Relaxed structures: NiCo2Ge2

Films of NiCo2Ge2 with (11-20) faces were cut to different thicknesses. Each has the bulk's composition, and bare surfaces. The in-plane lattice was held at the bulk's, and all atoms relaxed.

The (11-20) surface of NiCo2Ge2 (P3m1), 3.8 Å film, relaxed in LDA (GPAW):
10
Lattice="4.7909 0 0 0 6.6325 0 0 0 14.9134" pbc="T T F"
Ge 2.443 5.338 6.346
Co 2.385 1.167 6.373
Ge 4.789 1.33 6.537
Ni 1.201 3.271 6.871
Co 3.554 3.265 6.898
Ni 1.201 6.587 8.042
Co 3.554 6.582 8.015
Ge 4.789 4.646 8.377
Co 2.385 4.483 8.54
Ge 2.443 2.022 8.567

The (11-20) surface of NiCo2Ge2 (P3m1), 5.7 Å film, relaxed in LDA (GPAW):
15
Lattice="4.7909 0 0 0 6.6325 0 0 0 16.8269" pbc="T T F"
Co 2.385 1.071 6.447
Ge 2.558 5.424 6.354
Ge 4.779 1.235 6.666
Ni 1.174 3.258 6.668
Co 3.56 3.313 6.697
Ni 1.186 0.056 8.413
Ge 2.461 2.169 8.413
Co 2.263 4.473 8.413
Ge 4.733 4.507 8.413
Co 3.565 6.621 8.413
Co 3.56 3.313 10.13
Ge 4.779 1.235 10.161
Ni 1.174 3.258 10.159
Co 2.385 1.071 10.38
Ge 2.558 5.424 10.472

The (11-20) surface of NiCo2Ge2 (P3m1), 7.7 Å film, relaxed in LDA (GPAW):
20
Lattice="4.7909 0 0 0 6.6325 0 0 0 18.7403" pbc="T T F"
Co 2.382 1.102 6.41
Ge 2.527 5.442 6.375
Ge 4.782 1.236 6.664
Ni 1.171 3.272 6.689
Co 3.577 3.31 6.688
Ni 1.176 0 8.359
Ge 2.485 2.178 8.4
Co 2.325 4.431 8.411
Co 3.566 6.628 8.371
Ge 4.756 4.458 8.488
Co 2.325 1.115 10.329
Ge 4.756 1.142 10.252
Ge 2.485 5.494 10.34
Ni 1.176 3.317 10.381
Co 3.566 3.312 10.369
Ge 4.782 4.553 12.076
Ni 1.171 6.588 12.052
Co 3.577 6.626 12.052
Co 2.382 4.418 12.331
Ge 2.527 2.126 12.366
